Relaxed structures: MgCu2GeTe4

In MgCu2GeTe4, one Cu atom in 10 was replaced by Ag, Hg or Pb. All runs used one cell of 40 atoms, in which the atoms and the lattice relaxed.

Ag substituting for Cu in MgCu2GeTe4 (I-42m), 1 in 10, relaxed in r2SCAN:
{"group": "I-4", "cell": {"a": 13.843, "c": 12.008}, "sites": [["Ag", "2a", 0, 0, 0], ["Cu", "2b", 0, 0, 0.5], ["Cu", "8g", 0.0984, 0.696, 0.9981], ["Cu", "8g", 0.1019, 0.7009, 0.5008], ["Ge", "2d", 0, 0.5, 0.75], ["Ge", "8g", 0.0998, 0.2021, 0.2524], ["Mg", "2c", 0, 0.5, 0.25], ["Mg", "8g", 0.1008, 0.2013, 0.7449], ["Te", "8g", 0.0465, 0.8382, 0.1225], ["Te", "8g", 0.0491, 0.3571, 0.8839], ["Te", "8g", 0.0502, 0.3434, 0.3883], ["Te", "8g", 0.0586, 0.8533, 0.6133], ["Te", "8g", 0.2409, 0.2451, 0.1122]]}

Ag substituting for Cu in MgCu2GeTe4 (I-42m), 1 in 10, relaxed in PBEsol:
{"group": "I-4", "cell": {"a": 13.768, "c": 11.872}, "sites": [["Ag", "2a", 0, 0, 0], ["Cu", "2b", 0, 0, 0.5], ["Cu", "8g", 0.0983, 0.6956, 0.9981], ["Cu", "8g", 0.1019, 0.7012, 0.5007], ["Ge", "2d", 0, 0.5, 0.75], ["Ge", "8g", 0.0997, 0.2019, 0.2521], ["Mg", "2c", 0, 0.5, 0.25], ["Mg", "8g", 0.1008, 0.2014, 0.7448], ["Te", "8g", 0.0468, 0.8385, 0.1199], ["Te", "8g", 0.0495, 0.357, 0.8859], ["Te", "8g", 0.0499, 0.3434, 0.39], ["Te", "8g", 0.0584, 0.8533, 0.6113], ["Te", "8g", 0.2411, 0.2449, 0.11]]}

Hg substituting for Cu in MgCu2GeTe4 (I-42m), 1 in 10, relaxed in r2SCAN:
{"group": "I-4", "cell": {"a": 13.872, "c": 12.106}, "sites": [["Cu", "2b", 0, 0, 0.5], ["Cu", "8g", 0.0993, 0.6956, 0.996], ["Cu", "8g", 0.1007, 0.6999, 0.5013], ["Ge", "2d", 0, 0.5, 0.75], ["Ge", "8g", 0.1024, 0.2021, 0.2545], ["Hg", "2a", 0, 0, 0], ["Mg", "2c", 0, 0.5, 0.25], ["Mg", "8g", 0.0998, 0.2045, 0.7424], ["Te", "8g", 0.0492, 0.3563, 0.8838], ["Te", "8g", 0.0497, 0.8353, 0.1257], ["Te", "8g", 0.0501, 0.3452, 0.3884], ["Te", "8g", 0.0567, 0.8525, 0.6117], ["Te", "8g", 0.2415, 0.2467, 0.1109]]}

Hg substituting for Cu in MgCu2GeTe4 (I-42m), 1 in 10, relaxed in PBEsol:
{"group": "I-4", "cell": {"a": 13.794, "c": 11.967}, "sites": [["Cu", "2b", 0, 0, 0.5], ["Cu", "8g", 0.0993, 0.6957, 0.9959], ["Cu", "8g", 0.1007, 0.6999, 0.501], ["Ge", "2d", 0, 0.5, 0.75], ["Ge", "8g", 0.1023, 0.2021, 0.2544], ["Hg", "2a", 0, 0, 0], ["Mg", "2c", 0, 0.5, 0.25], ["Mg", "8g", 0.0993, 0.2048, 0.742], ["Te", "8g", 0.0494, 0.3561, 0.886], ["Te", "8g", 0.0502, 0.3453, 0.3904], ["Te", "8g", 0.0503, 0.8351, 0.1244], ["Te", "8g", 0.057, 0.8525, 0.6094], ["Te", "8g", 0.2416, 0.2467, 0.1089]]}

Pb substituting for Cu in MgCu2GeTe4 (I-42m), 1 in 10, relaxed in r2SCAN:
{"group": "I-4", "cell": {"a": 13.927, "c": 12.187}, "sites": [["Cu", "2b", 0, 0, 0.5], ["Cu", "8g", 0.0969, 0.6927, 0.9929], ["Cu", "8g", 0.103, 0.7004, 0.5024], ["Ge", "2d", 0, 0.5, 0.75], ["Ge", "8g", 0.1018, 0.2055, 0.2587], ["Mg", "2c", 0, 0.5, 0.25], ["Mg", "8g", 0.1012, 0.2065, 0.7346], ["Pb", "2a", 0, 0, 0], ["Te", "8g", 0.0479, 0.3472, 0.3927], ["Te", "8g", 0.0512, 0.355, 0.8806], ["Te", "8g", 0.055, 0.8225, 0.1391], ["Te", "8g", 0.0584, 0.8533, 0.6105], ["Te", "8g", 0.2383, 0.2435, 0.1086]]}

Pb substituting for Cu in MgCu2GeTe4 (I-42m), 1 in 10, relaxed in PBEsol:
{"group": "I-4", "cell": {"a": 13.853, "c": 12.038}, "sites": [["Cu", "2b", 0, 0, 0.5], ["Cu", "8g", 0.097, 0.6926, 0.992], ["Cu", "8g", 0.1028, 0.7004, 0.5023], ["Ge", "2d", 0, 0.5, 0.75], ["Ge", "8g", 0.1016, 0.2056, 0.2586], ["Mg", "2c", 0, 0.5, 0.25], ["Mg", "8g", 0.1008, 0.2068, 0.7337], ["Pb", "2a", 0, 0, 0], ["Te", "8g", 0.0479, 0.3473, 0.3948], ["Te", "8g", 0.0516, 0.355, 0.8823], ["Te", "8g", 0.0559, 0.8216, 0.1377], ["Te", "8g", 0.0587, 0.8535, 0.6082], ["Te", "8g", 0.2381, 0.2436, 0.1066]]}
